Relaxed structures: NiW

Biaxial strain was applied to NiW in the (001) plane. Positive strain is tensile. Indices refer to the conventional cell of the ordered crystal (Pmm2). On the cubic axes of the simpler crystal in which W and Ni aren't told apart, (001) is of the type {110}. The atoms and the rest of the lattice relaxed, so that the only stress is the imposed one.

NiW (Pmm2), -0.5% biaxial strain in the (001) plane, relaxed in PBEsol (VASP):
{"group": "Pmm2", "cell": {"a": 2.621, "b": 3.677, "c": 8.119}, "sites": [["Ni", "1a", 0, 0, 0.0152], ["Ni", "1a", 0, 0, 0.3322], ["Ni", "1d", 0.5, 0.5, 0.487], ["W", "1a", 0, 0, 0.6446], ["W", "1d", 0.5, 0.5, 0.1794], ["W", "1d", 0.5, 0.5, 0.8414]]}

NiW (Pmm2), -1% biaxial strain in the (001) plane, relaxed in PBEsol (VASP):
{"group": "Pmm2", "cell": {"a": 2.607, "b": 3.659, "c": 8.164}, "sites": [["Ni", "1a", 0, 0, 0.0163], ["Ni", "1a", 0, 0, 0.3326], ["Ni", "1d", 0.5, 0.5, 0.4862], ["W", "1a", 0, 0, 0.6439], ["W", "1d", 0.5, 0.5, 0.1795], ["W", "1d", 0.5, 0.5, 0.8416]]}

NiW (Pmm2), -1.5% biaxial strain in the (001) plane, relaxed in PBEsol (VASP):
{"group": "Pmm2", "cell": {"a": 2.594, "b": 3.64, "c": 8.212}, "sites": [["Ni", "1a", 0, 0, 0.0174], ["Ni", "1a", 0, 0, 0.333], ["Ni", "1d", 0.5, 0.5, 0.4852], ["W", "1a", 0, 0, 0.6432], ["W", "1d", 0.5, 0.5, 0.1795], ["W", "1d", 0.5, 0.5, 0.8417]]}

NiW (Pmm2), -1.5% biaxial strain in the (001) plane, other dimensions held, relaxed in PBEsol (VASP):
{"group": "Pmm2", "cell": {"a": 2.594, "b": 3.64, "c": 8.076}, "sites": [["Ni", "1a", 0, 0, 0.0154], ["Ni", "1a", 0, 0, 0.3326], ["Ni", "1d", 0.5, 0.5, 0.4865], ["W", "1a", 0, 0, 0.6441], ["W", "1d", 0.5, 0.5, 0.1795], ["W", "1d", 0.5, 0.5, 0.8419]]}
